Ta2CuCo3Al3 (Amm2)

This crystal was built from TiCoAl (P-62m) by replacing Ti by Cu, then replacing 66.7% of the Cu by Ta in an ordered pattern.

Method
We optimised the atoms and lattice with plane-wave r2SCAN in VASP, keeping the symmetry. For comparison we relaxed it with PBEsol (VASP) and the machine-learned potential MACE-MPA-0.

Computing times, on virtual CPUs of a shared Intel Xeon server
Method | k-points | One run
r2SCAN (VASP) | 5×5×12 | not given
r2SCAN (GPAW) | 5×5×12 | 4.4 min on 8 CPUs
PBEsol (VASP) | 5×5×12 | not given
mBEEF (VASP) | 5×5×12 | not given
MACE-MPA-0 | n/a | under 1 s on 1 CPU
One run is the wall time to compute the 9-atom cell from scratch, at fixed geometry with those k-points, plus any analysis of its bands, orbitals and charges, which differs between methods.

The properties listed below are for a state with no moment on Co. The density of states is a broadened average over interpolated bands, and can be 20% or more from the value at the Fermi level itself.

Structure
The crystal is orthorhombic (Amm2). Its primitive cell in extended XYZ format, in Å:
9
Lattice="6.9573 -0.023 0 -3.4986 6.0598 0 0 0 2.8666" pbc="T T T"
Al 5.114 0.193 1.433
Al 0.734 1.705 1.433
Al -2.392 4.144 1.433
Ta 2.654 0.043 0
Ta 2.094 3.76 0
Cu -1.328 2.3 0
Co -3.394 5.878 0
Co 0.053 4.144 1.433
Co 3.342 2.003 1.433

Properties
Formation energy (eV/atom): r2SCAN gives −0.242, PBEsol gives −0.303, MACE-MPA-0 gives −0.305
Volume per atom (Å³): r2SCAN gives 13.40, PBEsol gives 13.28, MACE-MPA-0 gives 13.64
Bulk modulus (GPa): MACE-MPA-0 gives 174
Density of states within 0.4 eV of E_F (states/eV per atom): r2SCAN gives 0.56, PBEsol gives 0.66

It has no band gap in r2SCAN, and the states at the Fermi level are mainly Co d and Ta d. The force field EAM has no result, as it relaxes the crystal to another structure.

Stability
At 0 K, MACE-MPA-0 finds no imaginary vibration in a supercell of 18 atoms.